Relaxed structures: Mo3Se2Te4

In Mo3Se2Te4, every Mo atom was replaced by V or Re. Each began in the structure of Mo3Se2Te4, and the atoms and the lattice relaxed within its symmetry.

Mo3Se2Te4 (P3m1), unstable to distortion according to a learned potential, relaxed in r2SCAN+D3(BJ) (VASP):
{"group": "P3m1", "cell": {"a": 3.453, "c": 21.275}, "sites": [["Mo", "1a", 0, 0, 0.001], ["Mo", "1a", 0, 0, 0.3486], ["Mo", "1b", "1/3", "2/3", 0.6658], ["Se", "1b", "1/3", "2/3", 0.273], ["Se", "1b", "1/3", "2/3", 0.4244], ["Te", "1a", 0, 0, 0.5799], ["Te", "1a", 0, 0, 0.7517], ["Te", "1b", "1/3", "2/3", 0.0869], ["Te", "1b", "1/3", "2/3", 0.9151]]}

Mo3Se2Te4 (P3m1), unstable to distortion according to a learned potential, relaxed in rev-vdW-DF2 (VASP):
{"group": "P3m1", "cell": {"a": 3.453, "c": 21.271}, "sites": [["Mo", "1a", 0, 0, 0.0004], ["Mo", "1a", 0, 0, 0.3492], ["Mo", "1b", "1/3", "2/3", 0.6659], ["Se", "1b", "1/3", "2/3", 0.2727], ["Se", "1b", "1/3", "2/3", 0.4258], ["Te", "1a", 0, 0, 0.5791], ["Te", "1a", 0, 0, 0.7527], ["Te", "1b", "1/3", "2/3", 0.0871], ["Te", "1b", "1/3", "2/3", 0.9135]]}

V3Se2Te4 (P3m1), spin-polarized, unstable to distortion according to a learned potential, relaxed in r2SCAN+D3(BJ) (VASP):
{"group": "P3m1", "cell": {"a": 3.513, "c": 20.673}, "sites": [["Se", "1b", "1/3", "2/3", 0.2746], ["Se", "1b", "1/3", "2/3", 0.423], ["Te", "1a", 0, 0, 0.5795], ["Te", "1a", 0, 0, 0.7493], ["Te", "1b", "1/3", "2/3", 0.0874], ["Te", "1b", "1/3", "2/3", 0.9172], ["V", "1a", 0, 0, 0.0023], ["V", "1a", 0, 0, 0.3489], ["V", "1b", "1/3", "2/3", 0.6642]]}

V3Se2Te4 (P3m1), spin-polarized, unstable to distortion according to a learned potential, relaxed in rev-vdW-DF2 (VASP):
{"group": "P3m1", "cell": {"a": 3.489, "c": 20.492}, "sites": [["Se", "1b", "1/3", "2/3", 0.2728], ["Se", "1b", "1/3", "2/3", 0.4239], ["Te", "1a", 0, 0, 0.5787], ["Te", "1a", 0, 0, 0.7517], ["Te", "1b", "1/3", "2/3", 0.0886], ["Te", "1b", "1/3", "2/3", 0.9154], ["V", "1a", 0, 0, 0.0019], ["V", "1a", 0, 0, 0.3483], ["V", "1b", "1/3", "2/3", 0.6652]]}

Re3Se2Te4 (P3m1), unstable to distortion according to a learned potential, relaxed in rev-vdW-DF2 (VASP):
{"group": "P3m1", "cell": {"a": 3.542, "c": 20.447}, "sites": [["Re", "1a", 0, 0, 0.3503], ["Re", "1a", 0, 0, 0.9992], ["Re", "1b", "1/3", "2/3", 0.6661], ["Se", "1b", "1/3", "2/3", 0.2762], ["Se", "1b", "1/3", "2/3", 0.4246], ["Te", "1a", 0, 0, 0.5805], ["Te", "1a", 0, 0, 0.7525], ["Te", "1b", "1/3", "2/3", 0.0846], ["Te", "1b", "1/3", "2/3", 0.9126]]}

V3Se2Te4 (P3m1), held on the lattice of Mo3Se2Te4, spin-polarized, relaxed in r2SCAN+D3(BJ) (VASP):
{"group": "P3m1", "cell": {"a": 3.453, "c": 21.289}, "sites": [["Se", "1b", "1/3", "2/3", 0.2751], ["Se", "1b", "1/3", "2/3", 0.4211], ["Te", "1a", 0, 0, 0.5813], ["Te", "1a", 0, 0, 0.7488], ["Te", "1b", "1/3", "2/3", 0.0861], ["Te", "1b", "1/3", "2/3", 0.9186], ["V", "1a", 0, 0, 0.0023], ["V", "1a", 0, 0, 0.3481], ["V", "1b", "1/3", "2/3", 0.665]]}

V3Se2Te4 (P3m1), held on the lattice of Mo3Se2Te4, spin-polarized, relaxed in rev-vdW-DF2 (VASP):
{"group": "P3m1", "cell": {"a": 3.453, "c": 21.286}, "sites": [["Se", "1b", "1/3", "2/3", 0.2762], ["Se", "1b", "1/3", "2/3", 0.4232], ["Te", "1a", 0, 0, 0.5805], ["Te", "1a", 0, 0, 0.7493], ["Te", "1b", "1/3", "2/3", 0.0854], ["Te", "1b", "1/3", "2/3", 0.9165], ["V", "1a", 0, 0, 0.0009], ["V", "1a", 0, 0, 0.3498], ["V", "1b", "1/3", "2/3", 0.6648]]}
